Relaxed structures: Mg2CdHgTe4

In Mg2CdHgTe4, one Hg atom in 4 was replaced by Ga, In or Bi. All runs used one cell of 32 atoms, in which the atoms and the lattice relaxed.

Mg2CdHgTe4 (P3m1), relaxed in r2SCAN:
{"group": "P3m1", "cell": {"a": 4.611, "c": 15.043}, "sites": [["Cd", "1b", "1/3", "2/3", 0.9976], ["Hg", "1c", "2/3", "1/3", 0.2508], ["Mg", "1b", "1/3", "2/3", 0.5035], ["Mg", "1c", "2/3", "1/3", 0.7492], ["Te", "1b", "1/3", "2/3", 0.3165], ["Te", "1b", "1/3", "2/3", 0.8082], ["Te", "1c", "2/3", "1/3", 0.0616], ["Te", "1c", "2/3", "1/3", 0.5626]]}

Mg2CdHgTe4 (P3m1), relaxed in PBEsol:
{"group": "P3m1", "cell": {"a": 4.58, "c": 14.92}, "sites": [["Cd", "1c", "2/3", "1/3", 0.9983], ["Hg", "1a", 0, 0, 0.2504], ["Mg", "1a", 0, 0, 0.7499], ["Mg", "1c", "2/3", "1/3", 0.5029], ["Te", "1a", 0, 0, 0.0615], ["Te", "1a", 0, 0, 0.5626], ["Te", "1c", "2/3", "1/3", 0.315], ["Te", "1c", "2/3", "1/3", 0.8095]]}

Ga substituting for Hg in Mg2CdHgTe4 (P3m1), 1 in 4, spin-polarized, relaxed in r2SCAN:
{"group": "P3m1", "cell": {"a": 9.243, "c": 14.954}, "sites": [["Cd", "1b", "1/3", "2/3", 0.0037], ["Cd", "3d", 0.332, 0.166, 0.0003], ["Ga", "1a", 0, 0, 0.7441], ["Hg", "3d", 0.0008, 0.5004, 0.748], ["Mg", "1a", 0, 0, 0.2511], ["Mg", "1b", "1/3", "2/3", 0.4951], ["Mg", "3d", 0.333, 0.1665, 0.4984], ["Mg", "3d", 0.5006, 0.0012, 0.2506], ["Te", "1a", 0, 0, 0.4388], ["Te", "1a", 0, 0, 0.9302], ["Te", "1b", "1/3", "2/3", 0.1939], ["Te", "1b", "1/3", "2/3", 0.6827], ["Te", "3d", 0.0009, 0.5005, 0.9389], ["Te", "3d", 0.326, 0.163, 0.6874], ["Te", "3d", 0.3323, 0.1661, 0.1912], ["Te", "3d", 0.5007, 0.0014, 0.4386]]}

Ga substituting for Hg in Mg2CdHgTe4 (P3m1), 1 in 4, spin-polarized, relaxed in PBEsol:
{"group": "P3m1", "cell": {"a": 9.183, "c": 14.826}, "sites": [["Cd", "1b", "1/3", "2/3", 0.0037], ["Cd", "3d", 0.3321, 0.1661, 0.9993], ["Ga", "1a", 0, 0, 0.7446], ["Hg", "3d", 0.002, 0.501, 0.7486], ["Mg", "1a", 0, 0, 0.2506], ["Mg", "1b", "1/3", "2/3", 0.4942], ["Mg", "3d", 0.3329, 0.1665, 0.4992], ["Mg", "3d", 0.5008, 0.0017, 0.2498], ["Te", "1a", 0, 0, 0.439], ["Te", "1a", 0, 0, 0.9308], ["Te", "1b", "1/3", "2/3", 0.1934], ["Te", "1b", "1/3", "2/3", 0.6831], ["Te", "3d", 0.0013, 0.5007, 0.9392], ["Te", "3d", 0.3265, 0.1633, 0.6891], ["Te", "3d", 0.3321, 0.166, 0.1897], ["Te", "3d", 0.501, 0.002, 0.4385]]}

In substituting for Hg in Mg2CdHgTe4 (P3m1), 1 in 4, relaxed in r2SCAN:
{"group": "P3m1", "cell": {"a": 9.263, "c": 15.075}, "sites": [["Cd", "1b", "1/3", "2/3", 0.0033], ["Cd", "3d", 0.3342, 0.1671, 0.0036], ["Hg", "3d", 0.0048, 0.5024, 0.7507], ["In", "1a", 0, 0, 0.7438], ["Mg", "1a", 0, 0, 0.2516], ["Mg", "1b", "1/3", "2/3", 0.4953], ["Mg", "3d", 0.0002, 0.5001, 0.2505], ["Mg", "3d", 0.3352, 0.1676, 0.4951], ["Te", "1a", 0, 0, 0.4384], ["Te", "1a", 0, 0, 0.9398], ["Te", "1b", "1/3", "2/3", 0.1924], ["Te", "1b", "1/3", "2/3", 0.6826], ["Te", "3d", 0.0001, 0.5, 0.9397], ["Te", "3d", 0.0007, 0.5003, 0.4367], ["Te", "3d", 0.333, 0.1665, 0.1927], ["Te", "3d", 0.3425, 0.1713, 0.682]]}

In substituting for Hg in Mg2CdHgTe4 (P3m1), 1 in 4, relaxed in PBEsol:
{"group": "P3m1", "cell": {"a": 9.211, "c": 14.913}, "sites": [["Cd", "1b", "1/3", "2/3", 0.0029], ["Cd", "3d", 0.334, 0.167, 0.0021], ["Hg", "3d", 0.0054, 0.5027, 0.7515], ["In", "1a", 0, 0, 0.7431], ["Mg", "1a", 0, 0, 0.251], ["Mg", "1b", "1/3", "2/3", 0.4952], ["Mg", "3d", 0.3352, 0.1676, 0.4955], ["Mg", "3d", 0.5001, 0.0002, 0.2495], ["Te", "1a", 0, 0, 0.4391], ["Te", "1a", 0, 0, 0.9393], ["Te", "1b", "1/3", "2/3", 0.1918], ["Te", "1b", "1/3", "2/3", 0.684], ["Te", "3d", 0.0004, 0.5002, 0.4369], ["Te", "3d", 0.0006, 0.5003, 0.9404], ["Te", "3d", 0.3327, 0.1664, 0.1913], ["Te", "3d", 0.3435, 0.1718, 0.684]]}

In substituting for Hg in Mg2CdHgTe4 (P3m1), 1 in 4, relaxed in HSE06:
{"group": "P3m1", "cell": {"a": 9.286, "c": 15.005}, "sites": [["Cd", "1b", "1/3", "2/3", 0.0038], ["Cd", "3d", 0.3336, 0.1668, 0.0022], ["Hg", "3d", 0.0057, 0.5028, 0.7503], ["In", "1a", 0, 0, 0.7406], ["Mg", "1a", 0, 0, 0.2521], ["Mg", "1b", "1/3", "2/3", 0.4945], ["Mg", "3d", 0.3352, 0.1676, 0.4957], ["Mg", "3d", 0.5002, 0.0004, 0.2502], ["Te", "1a", 0, 0, 0.4398], ["Te", "1a", 0, 0, 0.9368], ["Te", "1b", "1/3", "2/3", 0.1935], ["Te", "1b", "1/3", "2/3", 0.6826], ["Te", "3d", 0.0001, 0.5, 0.4373], ["Te", "3d", 0.0008, 0.5004, 0.9398], ["Te", "3d", 0.3325, 0.1662, 0.1925], ["Te", "3d", 0.3424, 0.1712, 0.6841]]}

Bi substituting for Hg in Mg2CdHgTe4 (P3m1), 1 in 4, spin-polarized, relaxed in r2SCAN:
{"group": "P3m1", "cell": {"a": 9.273, "c": 15.192}, "sites": [["Bi", "1a", 0, 0, 0.7162], ["Cd", "1b", "1/3", "2/3", 0.0027], ["Cd", "3d", 0.3257, 0.1628, 0.0072], ["Hg", "3d", 0.0086, 0.5043, 0.7587], ["Mg", "1a", 0, 0, 0.2513], ["Mg", "1b", "1/3", "2/3", 0.4972], ["Mg", "3d", 0.0018, 0.5009, 0.2506], ["Mg", "3d", 0.3368, 0.1684, 0.4919], ["Te", "1a", 0, 0, 0.4375], ["Te", "1a", 0, 0, 0.9416], ["Te", "1b", "1/3", "2/3", 0.191], ["Te", "1b", "1/3", "2/3", 0.6849], ["Te", "3d", 0.0034, 0.5017, 0.4355], ["Te", "3d", 0.3343, 0.1671, 0.1948], ["Te", "3d", 0.3658, 0.1829, 0.6768], ["Te", "3d", 0.5013, 0.0025, 0.9436]]}

Bi substituting for Hg in Mg2CdHgTe4 (P3m1), 1 in 4, spin-polarized, relaxed in PBEsol:
{"group": "P3m1", "cell": {"a": 9.215, "c": 15.036}, "sites": [["Bi", "1a", 0, 0, 0.7206], ["Cd", "1b", "1/3", "2/3", 0.0024], ["Cd", "3d", 0.3267, 0.1633, 0.0058], ["Hg", "3d", 0.0082, 0.5041, 0.7587], ["Mg", "1a", 0, 0, 0.2507], ["Mg", "1b", "1/3", "2/3", 0.4982], ["Mg", "3d", 0.0016, 0.5008, 0.2498], ["Mg", "3d", 0.3366, 0.1683, 0.4921], ["Te", "1a", 0, 0, 0.4379], ["Te", "1a", 0, 0, 0.9398], ["Te", "1b", "1/3", "2/3", 0.1903], ["Te", "1b", "1/3", "2/3", 0.6867], ["Te", "3d", 0.0035, 0.5017, 0.4358], ["Te", "3d", 0.334, 0.167, 0.1934], ["Te", "3d", 0.3657, 0.1829, 0.6782], ["Te", "3d", 0.501, 0.0021, 0.9442]]}
